Relaxed structures: PbSiGe2

One point defect at a time was put into PbSiGe2: Ge vacancy (next to 1 Pb and 3 Si); Si-on-Ge antisite (next to 1 Pb and 3 Si); Pb vacancy (next to 4 Ge). The perfect cell has 32 atoms. Its lattice was held, and the atoms relaxed.

PbSiGe2 (P3m1), relaxed in LDA (VASP):
{"group": "P3m1", "cell": {"a": 4.156, "c": 13.83}, "sites": [["Ge", "1a", 0, 0, 0.0932], ["Ge", "1a", 0, 0, 0.6033], ["Ge", "1c", "2/3", "1/3", 0.1484], ["Ge", "1c", "2/3", "1/3", 0.326], ["Pb", "1a", 0, 0, 0.4068], ["Pb", "1b", "1/3", "2/3", 0.8476], ["Si", "1a", 0, 0, 0.9217], ["Si", "1b", "1/3", "2/3", 0.653]]}

A neutral Ge vacancy (next to 1 Pb and 3 Si) in PbSiGe2 (P3m1), 32-atom cell, relaxed in r2SCAN (our DFT code):
{"group": "P3m1", "cell": {"a": 8.361, "c": 13.864}, "sites": [["Ge", "1a", 0, 0, 0.9202], ["Ge", "1b", "1/3", "2/3", 0.6719], ["Ge", "1b", "1/3", "2/3", 0.8496], ["Ge", "3d", 0.0021, 0.501, 0.4069], ["Ge", "3d", 0.2268, 0.1134, 0.6711], ["Ge", "3d", 0.3228, 0.1614, 0.8495], ["Ge", "3d", 0.5007, 0.0013, 0.9058], ["Pb", "1a", 0, 0, 0.4399], ["Pb", "1c", "2/3", "1/3", 0.1568], ["Pb", "3d", 0.1687, 0.3373, 0.1617], ["Pb", "3d", 0.5134, 0.0268, 0.6082], ["Si", "1a", 0, 0, 0.0913], ["Si", "1c", "2/3", "1/3", 0.3524], ["Si", "3d", 0.1722, 0.3443, 0.3581], ["Si", "3d", 0.5, 0, 0.0794]]}

A neutral Ge vacancy (next to 1 Pb and 3 Si) in PbSiGe2 (P3m1), 32-atom cell, relaxed in PBE (our DFT code):
{"group": "P3m1", "cell": {"a": 8.464, "c": 14.073}, "sites": [["Ge", "1a", 0, 0, 0.9207], ["Ge", "1b", "1/3", "2/3", 0.6723], ["Ge", "1b", "1/3", "2/3", 0.8501], ["Ge", "3d", 0.0027, 0.5013, 0.4057], ["Ge", "3d", 0.2243, 0.1122, 0.6717], ["Ge", "3d", 0.3226, 0.1613, 0.8498], ["Ge", "3d", 0.5007, 0.0015, 0.9064], ["Pb", "1a", 0, 0, 0.4424], ["Pb", "1c", "2/3", "1/3", 0.1565], ["Pb", "3d", 0.1688, 0.3375, 0.1617], ["Pb", "3d", 0.5149, 0.0298, 0.6071], ["Si", "1a", 0, 0, 0.0913], ["Si", "1c", "2/3", "1/3", 0.352], ["Si", "3d", 0, 0.5, 0.0792], ["Si", "3d", 0.1714, 0.3428, 0.3579]]}

A neutral Si-on-Ge antisite (next to 1 Pb and 3 Si) in PbSiGe2 (P3m1), 32-atom cell, relaxed in r2SCAN (our DFT code):
{"group": "P3m1", "cell": {"a": 8.361, "c": 13.864}, "sites": [["Ge", "1a", 0, 0, 0.907], ["Ge", "1b", "1/3", "2/3", 0.6732], ["Ge", "1b", "1/3", "2/3", 0.8513], ["Ge", "3d", 0.0001, 0.5, 0.9072], ["Ge", "3d", 0.3319, 0.166, 0.6727], ["Ge", "3d", 0.3329, 0.1664, 0.851], ["Ge", "3d", 0.5003, 0.0006, 0.3973], ["Pb", "1a", 0, 0, 0.591], ["Pb", "1c", "2/3", "1/3", 0.152], ["Pb", "3d", 0.1663, 0.3326, 0.152], ["Pb", "3d", 0.5002, 0.0003, 0.5944], ["Si", "1a", 0, 0, 0.079], ["Si", "1a", 0, 0, 0.3964], ["Si", "1c", "2/3", "1/3", 0.3467], ["Si", "3d", 0.1643, 0.3286, 0.347], ["Si", "3d", 0.5, 0, 0.0797]]}

A neutral Si-on-Ge antisite (next to 1 Pb and 3 Si) in PbSiGe2 (P3m1), 32-atom cell, relaxed in PBE (our DFT code):
{"group": "P3m1", "cell": {"a": 8.464, "c": 14.073}, "sites": [["Ge", "1a", 0, 0, 0.9079], ["Ge", "1b", "1/3", "2/3", 0.674], ["Ge", "1b", "1/3", "2/3", 0.8521], ["Ge", "3d", 0.0002, 0.5001, 0.9082], ["Ge", "3d", 0.3317, 0.1659, 0.6737], ["Ge", "3d", 0.3329, 0.1664, 0.852], ["Ge", "3d", 0.5005, 0.0009, 0.3962], ["Pb", "1a", 0, 0, 0.5898], ["Pb", "1c", "2/3", "1/3", 0.1517], ["Pb", "3d", 0.1661, 0.3323, 0.1518], ["Pb", "3d", 0.5003, 0.0005, 0.5935], ["Si", "1a", 0, 0, 0.0787], ["Si", "1a", 0, 0, 0.3953], ["Si", "1c", "2/3", "1/3", 0.346], ["Si", "3d", 0.0001, 0.5001, 0.0797], ["Si", "3d", 0.1636, 0.3272, 0.3465]]}

A neutral Pb vacancy (next to 4 Ge) in PbSiGe2 (P3m1), 32-atom cell, relaxed in r2SCAN (our DFT code):
{"group": "P3m1", "cell": {"a": 8.361, "c": 13.864}, "sites": [["Ge", "1a", 0, 0, 0.4111], ["Ge", "1a", 0, 0, 0.914], ["Ge", "1b", "1/3", "2/3", 0.6665], ["Ge", "1b", "1/3", "2/3", 0.8441], ["Ge", "3d", 0.2265, 0.1132, 0.6647], ["Ge", "3d", 0.3224, 0.1612, 0.843], ["Ge", "3d", 0.5004, 0.0007, 0.4021], ["Ge", "3d", 0.5008, 0.0016, 0.9002], ["Pb", "1c", "2/3", "1/3", 0.1513], ["Pb", "3d", 0.1681, 0.3363, 0.1557], ["Pb", "3d", 0.5137, 0.0274, 0.6031], ["Si", "1a", 0, 0, 0.0848], ["Si", "1c", "2/3", "1/3", 0.3469], ["Si", "3d", 0.1653, 0.3306, 0.3535], ["Si", "3d", 0.5, 0, 0.0738]]}

A neutral Pb vacancy (next to 4 Ge) in PbSiGe2 (P3m1), 32-atom cell, relaxed in PBE (our DFT code):
{"group": "P3m1", "cell": {"a": 8.464, "c": 14.073}, "sites": [["Ge", "1a", 0, 0, 0.4133], ["Ge", "1a", 0, 0, 0.9144], ["Ge", "1b", "1/3", "2/3", 0.6667], ["Ge", "1b", "1/3", "2/3", 0.8444], ["Ge", "3d", 0.2236, 0.1118, 0.6652], ["Ge", "3d", 0.3222, 0.1611, 0.8432], ["Ge", "3d", 0.5002, 0.0004, 0.4012], ["Ge", "3d", 0.5009, 0.0018, 0.9006], ["Pb", "1c", "2/3", "1/3", 0.1512], ["Pb", "3d", 0.1682, 0.3364, 0.1557], ["Pb", "3d", 0.5152, 0.0304, 0.6024], ["Si", "1a", 0, 0, 0.0846], ["Si", "1c", "2/3", "1/3", 0.3465], ["Si", "3d", 0.1651, 0.3301, 0.3533], ["Si", "3d", 0.5, 0, 0.0735]]}

A neutral Pb vacancy (next to 4 Ge) in PbSiGe2 (P3m1), 32-atom cell, relaxed in LDA (VASP):
{"group": "P3m1", "cell": {"a": 8.311, "c": 13.83}, "sites": [["Ge", "1b", "1/3", "2/3", 0.423], ["Ge", "1b", "1/3", "2/3", 0.9117], ["Ge", "1c", "2/3", "1/3", 0.665], ["Ge", "1c", "2/3", "1/3", 0.843], ["Ge", "3d", 0.1719, 0.3438, 0.8403], ["Ge", "3d", 0.221, 0.4419, 0.6613], ["Ge", "3d", 0.3311, 0.1655, 0.8984], ["Ge", "3d", 0.3331, 0.1665, 0.4028], ["Pb", "1a", 0, 0, 0.1522], ["Pb", "3d", 0.3012, 0.1506, 0.6032], ["Pb", "3d", 0.5015, 0.0029, 0.1581], ["Si", "1a", 0, 0, 0.3484], ["Si", "1b", "1/3", "2/3", 0.0831], ["Si", "3d", 0.0058, 0.5029, 0.3568], ["Si", "3d", 0.334, 0.167, 0.0725]]}
